W3Mo2Ge2Si8 (C2/m)

The starting structure is that of WSi2 (I4/mmm), with 1/5 of the Si replaced by Ge and 2/5 of the W replaced by Mo in one ordered arrangement.

Structure relaxed by r2SCAN in our DFT code. Relaxed separately: PBEsol (our DFT code) and r2SCAN+D3(BJ)+SOC (our DFT code).

Computing times, on virtual CPUs of a shared AMD EPYC server
Method | k-points | One run
r2SCAN (our DFT code) | 8×8×3 | 1.8 min on 1 CPU
r2SCAN (VASP) | 8×8×3 | not given
PBEsol (our DFT code) | 8×8×3 | 79 s on 1 CPU
OFR2 (VASP) | 8×8×3 | not given
r2SCAN+D3(BJ)+SOC (our DFT code) | 8×8×3 | 2.4 min on 2 CPUs
HSE06 (our DFT code) | 8×8×3 | 1.9 min on 8 CPUs
One run is the wall time to compute the 15-atom cell from scratch, at fixed geometry with those k-points, plus any analysis of its bands, orbitals and charges, which differs between methods.

The density of states is a broadened average over interpolated bands, and can be 20% or more from the value at the Fermi level itself.

data_W3Mo2Ge2Si8
_symmetry_space_group_name_H-M 'C2/m'
_symmetry_Int_Tables_number 12
_cell_length_a 7.882
_cell_length_b 4.572
_cell_length_c 12.081
_cell_angle_alpha 90
_cell_angle_beta 109
_cell_angle_gamma 90
loop_
_atom_site_label
_atom_site_fract_x
_atom_site_fract_y
_atom_site_fract_z
Si1 0.437 0 0.2008
Si2 0.1646 0 0.0027
Si3 0.3649 0 0.4005
Si4 0.0391 0 0.403
Ge1 0.7679 0 0.201
Mo1 0.3007 0 0.5983
W1 0.1016 0 0.2009
W2 0 0.5 0

At 0 K, PBEsol finds no imaginary vibration at the zone centre.

Property | Method and value
Formation energy (eV/atom) | r2SCAN gives −0.273, PBEsol gives −0.414, r2SCAN+D3(BJ)+SOC gives −0.321
Volume per atom (Å³) | r2SCAN gives 13.72, PBEsol gives 13.63, r2SCAN+D3(BJ)+SOC gives 13.52
Bulk modulus (GPa) | PBEsol gives 219
Density of states within 0.4 eV of E_F (states/eV per atom) | r2SCAN gives 0.11, PBEsol gives 0.15, r2SCAN+D3(BJ)+SOC gives 0.11
Shear modulus (GPa) | PBEsol gives 188
Debye temperature from elasticity (K) | PBEsol gives 625

It has no band gap in r2SCAN, and the states at the Fermi level are mainly W d and Mo d. It has none in HSE06 either.